Relaxed structures: Ta2O5

The amount of Bi in Ta2O5 was varied, by putting it in place of one Ta atom in cells of 42, 28 and 14 atoms. In each cell the atoms and the lattice relaxed.

Ta2O5 (Cmmm), relaxed in SG4 (VASP):
{"group": "Cmmm", "cell": {"a": 3.85, "b": 13.006, "c": 3.865}, "sites": [["O", "2a", 0, 0, 0], ["O", "4i", 0, 0.315, 0], ["O", "4j", 0, 0.1498, 0.5], ["Ta", "4i", 0, 0.1464, 0]]}

Ta2O5 (Cmmm), relaxed in r2SCAN+SOC (our DFT code):
{"group": "Cmmm", "cell": {"a": 3.836, "b": 13.03, "c": 3.856}, "sites": [["O", "2a", 0, 0, 0], ["O", "4i", 0, 0.3149, 0], ["O", "4j", 0, 0.1495, 0.5], ["Ta", "4i", 0, 0.1457, 0]]}

Ta2O5 (Cmmm), relaxed in HISS+SOC (our DFT code):
{"group": "Cmmm", "cell": {"a": 3.822, "b": 12.971, "c": 3.833}, "sites": [["O", "2b", 0, 0.5, 0], ["O", "4i", 0, 0.1859, 0], ["O", "4j", 0, 0.3519, 0.5], ["Ta", "4i", 0, 0.3543, 0]]}

Bi substituting for Ta in Ta2O5 (Cmmm), 8.33% Bi, relaxed in HSE06 (our DFT code):
42
Lattice="3.8516 7.7158 -0.03 -5.827 -0.0007 -6.4962 -5.725 -0.0007 6.5862" pbc="T T T"
O -4.852 1.93 -5.15
Ta -4.853 3.857 -5.145
Ta -0.973 7.71 -5.138
O -4.838 3.857 -3.233
O -0.947 7.708 -3.241
Ta -0.975 3.893 -1.366
Ta -4.84 0.019 -1.318
O -8.646 1.933 -1.271
O -4.844 1.927 -1.299
O -0.978 1.972 -1.349
Ta -4.824 3.857 -1.336
O -4.802 5.787 -1.299
O -1 5.781 -1.33
Ta -4.807 7.695 -1.319
O 0.957 3.858 -0.851
O -6.745 -0.001 -0.796
O -2.9 3.846 -0.833
O -6.739 3.868 -0.803
O 0.887 7.702 -0.784
O -10.525 0.012 -0.695
O -0.955 3.857 0.841
O -8.653 0.002 0.915
O -0.956 0 0.905
O -8.658 3.857 0.901
O -4.806 3.857 0.87
O -0.96 7.712 0.855
O -6.727 1.939 1.334
O -2.88 1.922 1.35
O -2.878 5.775 1.304
O 0.972 5.785 1.346
Ta -6.728 -0.001 1.41
Ta -2.906 0.005 1.419
Ta -6.726 3.85 1.411
Ta -2.878 3.864 1.381
O -6.725 5.793 1.38
O -6.714 -0.001 3.242
O -2.902 0.007 3.316
O -2.87 3.846 3.28
O -6.705 3.868 3.31
Ta -2.845 3.822 5.19
O -2.842 5.743 5.207
Bi -6.698 -0.001 5.267

Bi substituting for Ta in Ta2O5 (Cmmm), 8.33% Bi, relaxed in PBEsol (our DFT code):
42
Lattice="3.8573 7.7418 -0.0301 -5.8346 -0.0011 -6.4981 -5.7326 -0.0011 6.5882" pbc="T T T"
O -4.858 1.936 -5.153
Ta -4.859 3.87 -5.151
Ta -0.972 7.735 -5.138
O -4.844 3.87 -3.233
O -0.939 7.732 -3.238
O -0.984 1.993 -1.353
Ta -0.976 3.911 -1.362
Ta -4.848 0.022 -1.313
O -8.65 1.935 -1.263
O -4.852 1.933 -1.292
Ta -4.83 3.87 -1.333
O -4.806 5.806 -1.292
O -1.008 5.804 -1.322
Ta -4.811 7.718 -1.314
O 0.958 3.871 -0.853
O -6.754 -0.001 -0.797
O -6.747 3.88 -0.808
O -2.905 3.859 -0.838
O 0.88 7.72 -0.773
O -10.529 0.019 -0.685
O -0.956 3.871 0.843
O -8.666 0.002 0.917
O -0.957 0 0.926
O -8.669 3.868 0.903
O -4.812 3.87 0.873
O -0.959 7.738 0.857
O -6.736 1.945 1.32
O -2.884 1.927 1.337
O -2.882 5.794 1.29
O 0.974 5.804 1.345
Ta -6.737 -0.001 1.396
Ta -2.911 0.005 1.421
Ta -6.735 3.863 1.407
Ta -2.882 3.876 1.377
O -6.733 5.812 1.367
O -6.723 -0.001 3.231
O -2.915 0.009 3.321
O -6.711 3.888 3.309
O -2.876 3.851 3.279
Ta -2.848 3.829 5.196
O -2.84 5.747 5.205
Bi -6.707 -0.001 5.27

Bi substituting for Ta in Ta2O5 (Cmmm), 8.33% Bi, relaxed in r2SCAN (our DFT code):
42
Lattice="3.8556 7.7363 -0.03 -5.8326 -0.0009 -6.5065 -5.7305 -0.0009 6.5966" pbc="T T T"
O -4.856 1.935 -5.164
Ta -4.858 3.867 -5.154
Ta -0.972 7.73 -5.144
O -4.843 3.867 -3.238
O -0.941 7.727 -3.244
O -0.982 1.985 -1.35
Ta -0.976 3.907 -1.368
Ta -4.846 0.021 -1.32
O -8.65 1.936 -1.263
O -4.85 1.932 -1.293
Ta -4.828 3.867 -1.339
O -4.806 5.802 -1.294
O -1.005 5.799 -1.323
Ta -4.81 7.713 -1.32
O 0.958 3.868 -0.856
O -6.752 -0.001 -0.801
O -6.745 3.878 -0.81
O -2.903 3.856 -0.84
O 0.882 7.719 -0.782
O -10.529 0.016 -0.693
O -0.956 3.868 0.846
O -8.661 0.001 0.921
O -0.956 0 0.921
O -8.666 3.867 0.906
O -4.811 3.867 0.875
O -0.961 7.733 0.861
O -6.734 1.944 1.325
O -2.883 1.927 1.34
O -2.881 5.79 1.295
O 0.973 5.801 1.343
Ta -6.735 -0.001 1.409
Ta -2.911 0.005 1.423
Ta -6.733 3.86 1.413
Ta -2.881 3.874 1.383
O -6.731 5.808 1.37
O -6.72 -0.001 3.243
O -2.912 0.008 3.323
O -6.71 3.883 3.314
O -2.874 3.851 3.284
Ta -2.848 3.828 5.198
O -2.842 5.75 5.216
Bi -6.704 -0.001 5.278

Bi substituting for Ta in Ta2O5 (Cmmm), 8.33% Bi, relaxed in SG4 (VASP):
42
Lattice="3.8673 7.7513 -0.0301 -5.8491 -0.0014 -6.4971 -5.7471 -0.0014 6.5875" pbc="T T T"
O -4.87 1.938 -5.156
Ta -4.871 3.874 -5.153
Ta -0.975 7.745 -5.142
O -4.856 3.874 -3.232
O -0.943 7.742 -3.238
Ta -0.978 3.915 -1.359
Ta -4.86 0.02 -1.31
O -8.674 1.936 -1.259
O -4.863 1.935 -1.289
O -0.986 1.995 -1.347
Ta -4.841 3.874 -1.328
O -4.819 5.813 -1.29
O -1.009 5.812 -1.319
Ta -4.823 7.728 -1.31
O 0.961 3.875 -0.854
O -6.771 -0.002 -0.798
O -6.764 3.884 -0.808
O -2.911 3.864 -0.838
O 0.884 7.731 -0.775
O -10.557 0.017 -0.686
O -0.958 3.876 0.845
O -8.688 0.001 0.918
O -0.959 0 0.926
O -8.691 3.872 0.905
O -4.824 3.874 0.874
O -0.961 7.747 0.857
O -6.753 1.947 1.318
O -2.891 1.93 1.336
O -2.889 5.801 1.288
O 0.977 5.811 1.341
Ta -6.754 -0.002 1.391
Ta -2.918 0.004 1.416
Ta -6.752 3.868 1.403
Ta -2.889 3.88 1.373
O -6.75 5.818 1.366
O -6.74 -0.002 3.231
O -2.92 0.008 3.32
O -6.729 3.892 3.309
O -2.882 3.856 3.279
Ta -2.856 3.835 5.198
O -2.848 5.754 5.21
Bi -6.724 -0.002 5.27

Bi substituting for Ta in Ta2O5 (Cmmm), 8.33% Bi, relaxed in r2SCAN+SOC (our DFT code):
42
Lattice="3.8535 7.7322 -0.03 -5.8295 -0.0009 -6.5053 -5.7274 -0.0009 6.5954" pbc="T T T"
O -4.853 1.934 -5.162
Ta -4.855 3.865 -5.152
Ta -0.972 7.726 -5.143
O -4.84 3.865 -3.237
O -0.939 7.723 -3.244
Ta -0.975 3.905 -1.368
Ta -4.843 0.021 -1.32
O -8.646 1.935 -1.264
O -4.847 1.931 -1.294
O -0.981 1.983 -1.349
Ta -4.825 3.865 -1.339
O -4.803 5.799 -1.294
O -1.004 5.795 -1.323
Ta -4.808 7.709 -1.321
O 0.957 3.866 -0.856
O -6.748 -0.001 -0.802
O -6.741 3.876 -0.81
O -2.902 3.854 -0.84
O 0.882 7.714 -0.78
O -10.524 0.016 -0.691
O -0.955 3.865 0.845
O -8.656 0.001 0.919
O -0.956 0 0.924
O -8.661 3.865 0.905
O -4.808 3.865 0.875
O -0.96 7.729 0.859
O -6.73 1.943 1.324
O -2.882 1.926 1.341
O -2.879 5.787 1.294
O 0.972 5.797 1.343
Ta -6.731 -0.001 1.406
Ta -2.908 0.005 1.423
Ta -6.729 3.858 1.413
Ta -2.88 3.872 1.383
O -6.727 5.804 1.371
O -6.717 -0.001 3.24
O -2.912 0.008 3.323
O -6.706 3.88 3.314
O -2.872 3.85 3.284
Ta -2.846 3.826 5.197
O -2.84 5.748 5.216
Bi -6.701 -0.001 5.273

Bi substituting for Ta in Ta2O5 (Cmmm), 8.33% Bi, relaxed in HISS+SOC (our DFT code):
42
Lattice="3.8377 7.6782 -0.0299 -5.8066 -0.0003 -6.4654 -5.7051 -0.0003 6.5552" pbc="T T T"
O -4.833 1.921 -5.134
Ta -4.837 3.839 -5.121
Ta -0.975 7.674 -5.114
O -4.822 3.839 -3.218
O -0.943 7.672 -3.226
Ta -0.971 3.868 -1.357
Ta -4.82 0.016 -1.309
O -8.62 1.925 -1.262
O -4.827 1.919 -1.289
O -0.972 1.952 -1.338
Ta -4.807 3.839 -1.328
O -4.786 5.759 -1.29
O -0.994 5.752 -1.322
Ta -4.793 7.661 -1.309
O -6.722 0 -0.791
O -2.888 3.826 -0.827
O 0.953 3.839 -0.847
O -6.718 3.852 -0.797
O 0.893 7.669 -0.785
O -10.498 0.008 -0.697
O -0.952 3.837 0.835
O -0.956 7.676 0.848
O -8.623 0.002 0.908
O -0.952 0 0.904
O -8.628 3.841 0.894
O -4.79 3.839 0.865
O -6.705 1.93 1.327
O -2.871 1.914 1.342
O -2.868 5.748 1.297
O 0.967 5.757 1.332
Ta -6.705 0 1.402
Ta -2.891 0.004 1.411
Ta -6.703 3.833 1.404
Ta -2.868 3.844 1.374
O -6.701 5.763 1.372
O -6.69 0 3.233
O -2.894 0.005 3.3
O -6.683 3.844 3.297
O -2.859 3.833 3.267
Bi -6.675 0 5.235
Ta -2.836 3.81 5.168
O -2.835 5.725 5.188

Bi substituting for Ta in Ta2O5 (Cmmm), 12.5% Bi, relaxed in HSE06 (our DFT code):
28
Lattice="0 7.7225 0 -1.9819 -3.8613 -6.5411 -7.7174 3.8613 0.0584" pbc="T T T"
O -2.948 0 -5.712
O -6.805 3.861 -5.655
O -2.946 3.861 -5.66
O -6.78 0 -5.64
O -8.732 1.923 -5.204
O -4.86 1.93 -5.164
O -8.732 5.799 -5.204
O -4.86 5.792 -5.164
Ta -4.855 0 -5.143
Ta -8.733 3.861 -5.136
Ta -4.901 3.861 -5.128
Ta -8.69 7.723 -5.102
O -8.729 3.861 -3.291
O -4.841 0 -3.24
O -4.862 3.861 -3.228
O -8.693 7.723 -3.213
O -0.981 1.976 -1.359
Ta -0.978 3.861 -1.357
O -0.981 5.747 -1.359
Bi -0.975 0 -1.323
O -4.822 1.93 -1.308
Ta -4.805 3.861 -1.331
O -4.822 5.793 -1.308
Ta -4.861 7.723 -1.342
O -6.689 3.861 -0.751
O -2.895 3.861 -0.81
O -6.765 7.723 -0.809
O -2.966 7.723 -0.76

Bi substituting for Ta in Ta2O5 (Cmmm), 12.5% Bi, relaxed in PBEsol (our DFT code):
28
Lattice="0 7.7508 0 -1.987 -3.8754 -6.5473 -7.729 3.8754 0.056" pbc="T T T"
O -2.957 0 -5.718
O -6.817 3.875 -5.663
O -6.791 0 -5.642
O -2.953 3.875 -5.649
Ta -4.863 0 -5.151
O -8.748 1.931 -5.226
O -4.873 1.936 -5.17
Ta -8.75 3.875 -5.159
O -8.748 5.82 -5.226
O -4.873 5.814 -5.17
Ta -4.913 3.875 -5.134
Ta -8.702 7.751 -5.111
O -8.748 3.875 -3.31
O -4.847 0 -3.243
O -4.87 3.875 -3.228
O -8.708 7.751 -3.219
O -0.983 1.994 -1.361
Ta -0.982 3.875 -1.356
O -0.983 5.757 -1.361
Bi -0.976 0 -1.323
O -4.826 1.937 -1.305
Ta -4.807 3.875 -1.329
O -4.826 5.814 -1.305
Ta -4.872 7.751 -1.343
O -2.898 3.875 -0.81
O -6.776 7.751 -0.814
O -6.688 3.875 -0.746
O -2.98 7.751 -0.749

Bi substituting for Ta in Ta2O5 (Cmmm), 12.5% Bi, relaxed in r2SCAN (our DFT code):
28
Lattice="0 7.7444 0 -1.9853 -3.8722 -6.5534 -7.7262 3.8722 0.0572" pbc="T T T"
O -2.954 0 -5.721
O -6.815 3.872 -5.662
O -2.95 3.872 -5.659
O -6.787 0 -5.645
Ta -4.86 0 -5.153
O -8.743 1.929 -5.226
O -4.867 1.935 -5.18
Ta -8.746 3.872 -5.152
O -8.743 5.815 -5.226
O -4.867 5.809 -5.18
Ta -4.91 3.872 -5.138
Ta -8.698 7.744 -5.113
O -1.02 0 -3.361
O -4.845 0 -3.246
O -4.868 3.872 -3.233
O -8.703 7.744 -3.221
O -0.982 1.987 -1.358
Ta -0.98 3.872 -1.361
O -0.982 5.758 -1.358
Bi -0.976 0 -1.323
O -4.826 1.935 -1.303
Ta -4.807 3.872 -1.335
O -4.826 5.809 -1.303
Ta -4.869 7.744 -1.346
O -6.69 3.872 -0.752
O -2.897 3.872 -0.816
O -6.773 7.744 -0.816
O -2.975 7.744 -0.758

Bi substituting for Ta in Ta2O5 (Cmmm), 12.5% Bi, relaxed in SG4 (VASP):
28
Lattice="0 7.7601 0 -1.9916 -3.8801 -6.5463 -7.7483 3.8801 0.0563" pbc="T T T"
O -2.964 0 -5.715
O -6.833 3.88 -5.662
O -6.808 0 -5.641
O -2.96 3.88 -5.647
Ta -4.875 0 -5.154
O -8.769 1.933 -5.226
O -4.886 1.939 -5.172
Ta -8.771 3.88 -5.163
O -8.769 5.827 -5.226
O -4.886 5.821 -5.172
Ta -4.924 3.88 -5.136
Ta -8.724 7.76 -5.114
O -8.766 3.88 -3.309
O -4.858 0 -3.242
O -4.88 3.88 -3.227
O -8.73 7.76 -3.218
O -0.985 1.995 -1.357
Ta -0.984 3.88 -1.353
O -0.985 5.765 -1.357
Bi -0.978 0 -1.322
O -4.839 1.939 -1.302
Ta -4.819 3.88 -1.325
O -4.839 5.821 -1.302
Ta -4.883 7.76 -1.338
O -2.905 3.88 -0.811
O -6.793 7.76 -0.814
O -2.986 7.76 -0.751
O -6.705 3.88 -0.746

Bi substituting for Ta in Ta2O5 (Cmmm), 12.5% Bi, relaxed in r2SCAN+SOC (our DFT code):
28
Lattice="0 7.7403 0 -1.9843 -3.8702 -6.5524 -7.7217 3.8702 0.0569" pbc="T T T"
O -2.953 0 -5.722
O -6.811 3.87 -5.663
O -2.949 3.87 -5.656
O -6.783 0 -5.645
Ta -4.858 0 -5.151
O -8.738 1.928 -5.225
O -4.865 1.934 -5.178
Ta -8.741 3.87 -5.152
O -8.738 5.812 -5.225
O -4.865 5.806 -5.178
Ta -4.906 3.87 -5.137
Ta -8.695 7.74 -5.112
O -1.02 0 -3.362
O -4.842 0 -3.246
O -4.867 3.87 -3.232
O -8.698 7.74 -3.22
O -0.981 1.985 -1.357
Ta -0.98 3.87 -1.362
O -0.981 5.755 -1.357
Bi -0.976 0 -1.326
O -4.823 1.934 -1.304
Ta -4.805 3.87 -1.336
O -4.823 5.806 -1.304
Ta -4.865 7.74 -1.346
O -6.686 3.87 -0.75
O -2.896 3.87 -0.816
O -6.769 7.74 -0.816
O -2.972 7.74 -0.756

Bi substituting for Ta in Ta2O5 (Cmmm), 12.5% Bi, relaxed in HISS+SOC (our DFT code):
28
Lattice="0 7.6842 0 -1.974 -3.8421 -6.5086 -7.6874 3.8421 0.0584" pbc="T T T"
O -2.936 0 -5.684
O -6.755 0 -5.618
O -6.778 3.842 -5.633
O -2.934 3.842 -5.629
O -8.695 1.914 -5.173
O -8.695 5.77 -5.173
Ta -4.837 0 -5.118
O -4.844 1.92 -5.144
Ta -8.697 3.842 -5.113
Ta -4.875 3.842 -5.104
O -4.844 5.764 -5.144
Ta -8.664 7.684 -5.079
O -8.69 3.842 -3.27
O -4.819 0 -3.224
O -4.845 3.842 -3.211
O -8.659 7.684 -3.194
Bi -0.972 0 -1.325
O -4.806 1.92 -1.3
O -0.976 1.958 -1.344
Ta -4.791 3.842 -1.32
Ta -0.973 3.842 -1.35
O -0.976 5.726 -1.344
O -4.806 5.764 -1.3
Ta -4.836 7.684 -1.331
O -2.883 3.842 -0.808
O -6.739 7.684 -0.802
O -2.945 7.684 -0.763
O -6.674 3.842 -0.748

Bi substituting for Ta in Ta2O5 (Cmmm), 25% Bi, relaxed in HSE06 (our DFT code):
14
Lattice="-3.8856 3.8743 0.0348 3.8856 3.8743 -0.0348 -1.9865 0 -6.5819" pbc="T T T"
O -2.945 3.874 -5.704
O 0.932 3.874 -5.745
O -0.998 1.945 -5.269
O -0.998 5.803 -5.269
Ta -4.863 3.874 -5.17
Ta -1.034 3.874 -5.194
O -4.87 3.874 -3.323
O -1.005 3.874 -3.292
O -0.985 1.98 -1.375
Ta -0.983 3.874 -1.388
Bi 2.9 3.874 -1.358
O -0.985 5.769 -1.375
O -2.858 3.874 -0.772
O 0.9 3.874 -0.804

Bi substituting for Ta in Ta2O5 (Cmmm), 25% Bi, relaxed in PBEsol (our DFT code):
14
Lattice="-3.8944 3.8926 0.0387 3.8944 3.8926 -0.0387 -1.9846 0 -6.5973" pbc="T T T"
O -2.943 3.893 -5.715
O 0.94 3.893 -5.749
O -0.99 1.955 -5.287
O -0.99 5.83 -5.287
Ta -4.865 3.893 -5.189
Ta -1.032 3.893 -5.208
O -4.874 3.893 -3.337
O -1.003 3.893 -3.3
O -0.992 2 -1.382
Ta -0.984 3.893 -1.393
Bi 2.904 3.893 -1.363
O -0.992 5.785 -1.382
O -2.856 3.893 -0.757
O 0.891 3.893 -0.794

Bi substituting for Ta in Ta2O5 (Cmmm), 25% Bi, relaxed in r2SCAN (our DFT code):
14
Lattice="-3.8923 3.8879 0.0367 3.8923 3.8879 -0.0367 -1.987 0 -6.5984" pbc="T T T"
O 0.937 3.888 -5.752
O -2.946 3.888 -5.712
O -0.995 1.952 -5.29
O -0.995 5.824 -5.29
Ta -4.867 3.888 -5.184
Ta -1.035 3.888 -5.208
O -4.875 3.888 -3.334
O -1.005 3.888 -3.301
O -0.988 1.992 -1.376
Ta -0.985 3.888 -1.396
Bi 2.904 3.888 -1.362
O -0.988 5.783 -1.376
O -2.857 3.888 -0.769
O 0.895 3.888 -0.803

Bi substituting for Ta in Ta2O5 (Cmmm), 25% Bi, relaxed in SG4 (VASP):
14
Lattice="-3.9038 3.8971 0.038 3.9038 3.8971 -0.038 -1.9906 0 -6.597" pbc="T T T"
O -2.951 3.897 -5.715
O 0.941 3.897 -5.747
O -0.996 1.957 -5.288
O -0.996 5.837 -5.288
Ta -4.878 3.897 -5.194
Ta -1.035 3.897 -5.211
O -4.886 3.897 -3.337
O -1.005 3.897 -3.3
O -0.994 2.002 -1.378
Ta -0.986 3.897 -1.389
Bi 2.911 3.897 -1.362
O -0.994 5.792 -1.378
O -2.863 3.897 -0.759
O 0.894 3.897 -0.794

Bi substituting for Ta in Ta2O5 (Cmmm), 25% Bi, relaxed in LDA (GPAW):
14
Lattice="-3.8522 3.8573 0.0382 3.8522 3.8573 -0.0382 -1.9633 0 -6.5358" pbc="T T T"
O -2.911 3.857 -5.668
O 0.93 3.857 -5.695
O -0.979 1.936 -5.245
Ta -1.019 3.857 -5.157
O -0.979 5.778 -5.245
Ta -4.814 3.857 -5.139
O -4.821 3.857 -3.301
O -0.993 3.857 -3.267
O -0.981 1.975 -1.36
Ta -0.974 3.857 -1.375
Bi 2.872 3.857 -1.354
O -0.981 5.74 -1.36
O -2.83 3.857 -0.755
O 0.886 3.857 -0.79

Bi substituting for Ta in Ta2O5 (Cmmm), 25% Bi, relaxed in r2SCAN+SOC (our DFT code):
14
Lattice="-3.8899 3.8857 0.0367 3.8899 3.8857 -0.0367 -1.9857 0 -6.5976" pbc="T T T"
O -2.944 3.886 -5.713
O 0.936 3.886 -5.75
O -0.995 1.951 -5.288
O -0.995 5.82 -5.288
Ta -4.864 3.886 -5.185
Ta -1.033 3.886 -5.207
O -4.871 3.886 -3.334
O -1.004 3.886 -3.3
O -0.988 1.991 -1.376
Ta -0.984 3.886 -1.396
Bi 2.902 3.886 -1.364
O -0.988 5.78 -1.376
O -2.855 3.886 -0.768
O 0.894 3.886 -0.802

Bi substituting for Ta in Ta2O5 (Cmmm), 25% Bi, relaxed in HISS+SOC (our DFT code):
14
Lattice="-3.8687 3.8525 0.0337 3.8687 3.8525 -0.0337 -1.9794 0 -6.5419" pbc="T T T"
O -2.934 3.853 -5.682
O 0.925 3.853 -5.705
O -1 1.934 -5.24
Ta -1.024 3.853 -5.163
O -1 5.771 -5.24
Ta -4.848 3.853 -5.144
O -4.839 3.853 -3.301
O -1 3.853 -3.267
O -0.982 1.961 -1.352
Ta -0.978 3.853 -1.369
Bi 2.888 3.853 -1.359
O -0.982 5.744 -1.352
O -2.855 3.853 -0.776
O 0.905 3.853 -0.808
